Relaxed structures: Te

The outermost plane of Te on both faces of a (001) film of Te was replaced by S or Se. The film has 3 atoms in its cell. They relaxed, at the in-plane lattice that an earlier step gave it.

A (001) film of Te, about 10 Å thick, relaxed in PBE (Quantum ESPRESSO):
3
Lattice="3.2009 0.0002 0 -0.0002 3.2009 0 0 0 19.4041" pbc="T T F"
Te 1.569 1.631 6.65
Te 1.601 1.6 9.702
Te 1.633 1.568 12.754

A (001) film of Te, about 10 Å thick, with S for the outermost Te, relaxed in PBE (Quantum ESPRESSO):
3
Lattice="3.2009 0.0002 0 -0.0002 3.2009 0 0 0 19.0995" pbc="T T F"
S 1.601 1.6 6.965
Te 1.601 1.6 9.55
S 1.601 1.6 12.135

A (001) film of Te, about 10 Å thick, with Se for the outermost Te, relaxed in PBE (Quantum ESPRESSO):
3
Lattice="3.2009 0.0002 0 -0.0002 3.2009 0 0 0 19.0995" pbc="T T F"
Se 1.596 1.605 6.762
Te 1.601 1.6 9.55
Se 1.606 1.595 12.338
